Relaxed structures: InGaAlSb3

Films of InGaAlSb3 with (11-20) faces were cut to different thicknesses. Each has the bulk's composition, and bare surfaces. Indices refer to the conventional cell of the ordered crystal (P3m1). The in-plane lattice was held at the bulk's, and all atoms relaxed.

The (11-20) surface of InGaAlSb3 (P3m1), 4.5 Å film, relaxed in PBE (VASP):
12
Lattice="11.0249 0 0 0 7.7931 0 0 0 15.2496" pbc="T T F"
Sb 4.869 6.657 6.063
Sb 0.955 1.565 6.261
Sb 8.384 4.069 6.285
In 3.575 1.076 7.321
Ga 7.237 6.296 7.264
Al 10.811 3.717 7.378
In 3.575 4.972 7.928
Al 10.811 7.613 7.871
Ga 7.237 2.4 7.986
Sb 8.384 0.173 8.964
Sb 0.955 5.461 8.989
Sb 4.869 2.76 9.186

The (11-20) surface of InGaAlSb3 (P3m1), 6.7 Å film, relaxed in PBE (VASP):
18
Lattice="11.0249 0 0 0 7.7931 0 0 0 17.4993" pbc="T T F"
Sb 4.714 6.406 6.106
Sb 0.737 1.303 6.298
Sb 8.263 3.887 6.308
In 3.538 1.092 6.862
Ga 7.241 6.29 6.968
Al 10.825 3.697 7.063
Sb 8.377 0.188 8.75
Al 0.087 0.279 8.75
Sb 4.876 2.771 8.75
Ga 7.608 2.832 8.75
Sb 0.978 5.45 8.75
In 3.907 5.475 8.75
Al 10.825 3.697 10.436
Ga 7.241 6.29 10.531
In 3.538 1.092 10.637
Sb 0.737 1.303 11.201
Sb 8.263 3.887 11.191
Sb 4.714 6.406 11.393

The (11-20) surface of InGaAlSb3 (P3m1), 9.0 Å film, relaxed in PBE (VASP):
24
Lattice="11.0249 0 0 0 7.7931 0 0 0 19.7489" pbc="T T F"
Sb 4.754 6.44 6
Sb 0.741 1.301 6.285
Sb 8.235 3.876 6.323
In 3.512 1.018 6.966
Ga 7.211 6.257 7.058
Al 10.761 3.63 7.176
In 3.804 5.355 8.499
Al 0.051 0.171 8.646
Ga 7.494 2.718 8.664
Sb 8.356 0.128 8.831
Sb 4.799 2.705 8.839
Sb 0.919 5.367 8.832
Sb 0.919 1.47 10.917
Sb 8.356 4.024 10.918
Sb 4.799 6.602 10.91
Al 0.051 4.068 11.103
Ga 7.494 6.614 11.085
In 3.804 1.459 11.25
Al 10.761 7.526 12.573
Ga 7.211 2.361 12.691
In 3.512 4.914 12.783
Sb 8.235 7.773 13.426
Sb 0.741 5.198 13.464
Sb 4.754 2.543 13.749
